Relaxed structures: AgAl

One point defect at a time was put into AgAl: Ag-on-Al antisite; Ag interstitial. The perfect cell has 32 atoms. Its lattice was held, and the atoms relaxed.

A neutral Ag-on-Al antisite in AgAl (R-3m), 32-atom cell, relaxed in PBEsol (GPAW):
{"group": "R-3m", "cell": {"a": 11.681, "c": 13.178}, "sites": [["Ag", "3a", 0, 0, 0], ["Ag", "3b", 0, 0, 0.5], ["Ag", "9d", 0, 0.5, 0.5], ["Ag", "18g", 0, 0.2501, 0.5], ["Ag", "18h", 0.0843, 0.1687, 0.1716], ["Al", "9e", 0, 0.5, 0], ["Al", "18f", 0, 0.2482, 0], ["Al", "18h", 0.0839, 0.1678, 0.6652]]}

A neutral Ag interstitial in AgAl (R-3m), 32-atom cell, relaxed in PBEsol (GPAW):
{"group": "R3m", "cell": {"a": 11.681, "c": 13.178}, "sites": [["Ag", "3a", 0, 0, 0.7522], ["Ag", "3a", 0, 0, 0.968], ["Ag", "9b", 0.0008, 0.5004, 0.7512], ["Ag", "9b", 0.0818, 0.1635, 0.4196], ["Ag", "9b", 0.1917, 0.0958, 0.1007], ["Ag", "18c", 0.0863, 0.412, 0.4132], ["Al", "3a", 0, 0, 0.2486], ["Al", "9b", 0.1097, 0.2195, 0.9023], ["Al", "9b", 0.1636, 0.0818, 0.5833], ["Al", "9b", 0.1673, 0.3345, 0.5846], ["Al", "18c", 0.0127, 0.2554, 0.2544]]}
